Relaxed structures: CaAl2Si2

One point defect at a time was put into strained CaAl2Si2: Si vacancy; Ca vacancy; Al-on-Ca antisite. The perfect cell has 30 atoms. Its lattice was held, and the atoms relaxed.

CaAl2Si2 (P-3m1), under +1% of biaxial strain in the (0001) plane, relaxed in PBE (Quantum ESPRESSO):
{"group": "P-3m1", "cell": {"a": 4.2, "c": 7.032}, "sites": [["Al", "2d", "1/3", "2/3", 0.633], ["Ca", "1a", 0, 0, 0], ["Si", "2d", "1/3", "2/3", 0.2634]]}

A neutral Si vacancy in CaAl2Si2 (P-3m1), under +1% of biaxial strain in the (0001) plane, 30-atom cell, relaxed in PBE (Quantum ESPRESSO):
{"group": "P31m", "cell": {"a": 7.274, "c": 14.063}, "sites": [["Al", "1a", 0, 0, 0.3166], ["Al", "1a", 0, 0, 0.8054], ["Al", "2b", "1/3", "2/3", 0.319], ["Al", "2b", "1/3", "2/3", 0.8131], ["Al", "3c", 0, 0.3275, 0.6837], ["Al", "3c", 0, 0.3322, 0.1851], ["Ca", "3c", 0, 0.6574, 0.4989], ["Ca", "3c", 0, 0.6673, 0.0021], ["Si", "1a", 0, 0, 0.1327], ["Si", "2b", "1/3", "2/3", 0.1344], ["Si", "2b", "1/3", "2/3", 0.6315], ["Si", "3c", 0, 0.328, 0.8657], ["Si", "3c", 0, 0.3304, 0.3702]]}

A neutral Ca vacancy in CaAl2Si2 (P-3m1), under +1% of biaxial strain in the (0001) plane, 30-atom cell, relaxed in PBE (Quantum ESPRESSO):
{"group": "P-31m", "cell": {"a": 7.274, "c": 14.063}, "sites": [["Al", "6k", 0, 0.3346, 0.8194], ["Al", "6k", 0, 0.3353, 0.3131], ["Ca", "1b", 0, 0, 0.5], ["Ca", "2c", "1/3", "2/3", 0], ["Ca", "2d", "1/3", "2/3", 0.5], ["Si", "6k", 0, 0.33, 0.1297], ["Si", "6k", 0, 0.3319, 0.6317]]}

A neutral Al-on-Ca antisite in CaAl2Si2 (P-3m1), under +1% of biaxial strain in the (0001) plane, 30-atom cell, relaxed in PBE (Quantum ESPRESSO):
{"group": "P-31m", "cell": {"a": 7.274, "c": 14.063}, "sites": [["Al", "1a", 0, 0, 0], ["Al", "6k", 0, 0.3291, 0.3115], ["Al", "6k", 0, 0.3401, 0.8215], ["Ca", "1b", 0, 0, 0.5], ["Ca", "2c", "1/3", "2/3", 0], ["Ca", "2d", "1/3", "2/3", 0.5], ["Si", "6k", 0, 0.3199, 0.1242], ["Si", "6k", 0, 0.3362, 0.6354]]}
